Crystal record: IrRu3Rh6Ni2Al12 (Fmm2)

This crystal was derived from Ru2Rh3CoAl6 (Pmmm; itself made from RuAl by substitution) by replacing Co by Ni, then replacing 25% of the Ru by Ir in an ordered pattern.

Structure relaxed by PBE in a DFT program. Relaxed separately: the machine-learned potential SevenNet-l3i5 and r2SCAN.

Computing times, on virtual CPUs of a shared Intel Xeon (Granite Rapids) server
Method | k-points | One run
PBE | 6×6×6 | 2.6 min on 4 CPUs
r2SCAN | 6×6×6 | 2.5 min on 6 CPUs
SevenNet-l3i5 | n/a | 2 s on 1 CPU
One run is the wall time to compute the 24-atom cell from scratch, at fixed geometry with those k-points, plus any analysis of its bands, orbitals and charges, which differs between methods.

The density of states is a broadened average over interpolated bands, and can be 20% or more from the value at the Fermi level itself. The properties listed below are for a state with no moment on Ni.

data_IrRu3Rh6Ni2Al12
_symmetry_space_group_name_H-M 'Fmm2'
_symmetry_Int_Tables_number 42
_cell_length_a 6.062
_cell_length_b 8.381
_cell_length_c 25.176
_cell_angle_alpha 90
_cell_angle_beta 90
_cell_angle_gamma 90
loop_
_atom_site_label
_atom_site_fract_x
_atom_site_fract_y
_atom_site_fract_z
Al1 0.25 0.25 0.4999
Al2 0.247 0 0.0821
Al3 0.25 0.25 0.1664
Al4 0.2479 0 0.2511
Al5 0.25 0.25 0.3338
Al6 0.2502 0 0.4167
Ni1 0 0 0.9999
Ni2 0 0 0.5002
Ir1 0 0 0.6653
Ru1 0 0 0.165
Ru2 0 0 0.8347
Ru3 0 0 0.3347
Rh1 0 0.2517 0.08
Rh2 0 0.2508 0.2494
Rh3 0 0.2495 0.4206

Formation energy (eV/atom): PBE gives −0.913, SevenNet-l3i5 gives −0.956, r2SCAN gives −0.994
Volume per atom (Å³): PBE gives 13.32, SevenNet-l3i5 gives 13.34, r2SCAN gives 13.01
Bulk modulus (GPa): SevenNet-l3i5 gives 201
Density of states within 0.4 eV of E_F (states/eV per atom): PBE gives 0.30, r2SCAN gives 0.26

It has no band gap in PBE.

At 0 K, SevenNet-l3i5 finds no imaginary vibration at the zone centre. Its PBE energy of mixing from Ru2Rh3NiAl6 and Ir2Rh3NiAl6 in the Pmmm structure is −9 meV/atom.